Magnetic moments of Rb3NiCrO4 (Cmcm)

The starting structure is that of K3Ni2O4 (Cmcm), with the Ni on one of its sites replaced by Cr, and K replaced by Rb.

VASP relaxed the atoms and the lattice in PBE+U, with PBE PAW potentials (O, Cr_pv, Ni_pv, Rb_sv), a 520 eV cutoff, Gaussian smearing of 0.05 eV, U = 3.7 eV on Cr d, U = 6.2 eV on Ni d and 4×4×2 k-points along the computed cell's own vectors. r2SCAN was run once at that geometry, with no U, from the same starting spins. Its potential for Cr has the 3p shell in the core. The spins are collinear and spin–orbit coupling is left out, so no moment has an orbital part. An atom's moment is the part within a sphere round it, so the atoms' moments needn't add up to the cell's. In a test, such moments on V to Ni lay typically 0.2 to 0.4 μB from measured ordered moments. In a test, a search of spin orders like the one below ended with antiparallel spins for three in four known antiferromagnets, and with parallel ones for seven in eight ferromagnets.

Computing times, on virtual CPUs of a shared server
Method | k-points | Work | Runs | Total CPU time
PBE+U (VASP) | 4×4×2 | 1 cell of 18 atoms, relaxed | 12 | 36 h
r2SCAN (VASP) | 4×4×2 | 1 cell of 18 atoms, fixed geometry | 1 | 2.3 h
A total includes any relaxation, mostly from another method's geometry, and further runs for band edges, spin states, other properties or references, whose cells and meshes can differ.

The PBE+U formation energy is against the pure elements, each relaxed by the same method but with no U on Cr or Ni. It includes the fitted corrections of Wang et al. (2021) that the Materials Project uses: −0.687 eV for each O, −1.999 eV for each Cr and −2.541 eV for each Ni. In a test on known compounds, such values lay typically 0.05 eV per atom from measured enthalpies, and over 0.18 in one case of ten. It doesn't show whether the crystal is stable against other compounds.

Property | Method and value
Net spin moment of the 18-atom cell | PBE+U gives 6.00 μB, r2SCAN gives 6.00 μB
Formation energy | PBE+U gives −1.489 eV/atom
Volume | PBE+U gives 19.78 Å³ per atom

In PBE+U the state given has antiparallel spins that don't cancel, and a gap at the computed k-points. Its spins started with sizes of 4 μB on Cr and 3 μB on Ni. The crystal was first relaxed from a start with parallel spins, and two other patterns of signs were then tried at that geometry. The lower lay 14 meV per atom of Cr or Ni below the first state, so it was relaxed in its turn and is the one given. The first had parallel spins, with a net moment of 10.00 μB for this cell. An order that wasn't tried may lie lower. The relaxation kept the symmetry of the atoms and their starting spins. Any distortions of under 0.02 Å were then averaged out. r2SCAN reached another spin state than PBE+U did.

The crystal is orthorhombic (Cmcm). Its 18-atom cell in fractional coordinates:
a, b, c = 5.896, 5.896, 11.156 Å; α, β, γ = 90°, 90°, 113.37°
O 0.3605 0.2352 0.6145
O 0.3605 0.2352 0.8855
O 0.7648 0.6395 0.6145
O 0.2352 0.3605 0.1145
O 0.6395 0.7648 0.3855
O 0.7648 0.6395 0.8855
O 0.2352 0.3605 0.3855
O 0.6395 0.7648 0.1145
Cr 0.5 0.5 0.5
Cr 0.5 0.5 0
Ni 0.5566 0.4434 0.75
Ni 0.4434 0.5566 0.25
Rb 0.8062 0.1938 0.25
Rb 0.1938 0.8062 0.75
Rb 0.8517 0.1483 0.5747
Rb 0.1483 0.8517 0.0747
Rb 0.1483 0.8517 0.4253
Rb 0.8517 0.1483 0.9253

Spin moments in μB, in the same order of atoms:
PBE+U: 0.03 0.03 0.03 −0.10 −0.10 0.03 −0.10 −0.10 2.88 2.88 1.72 −1.70 0.00 0.00 0.00 0.01 0.01 0.00
r2SCAN: −0.04 −0.04 −0.04 −0.04 −0.04 −0.04 −0.04 −0.04 2.90 2.90 −0.03 −0.03 0.00 0.00 0.00 0.00 0.00 0.00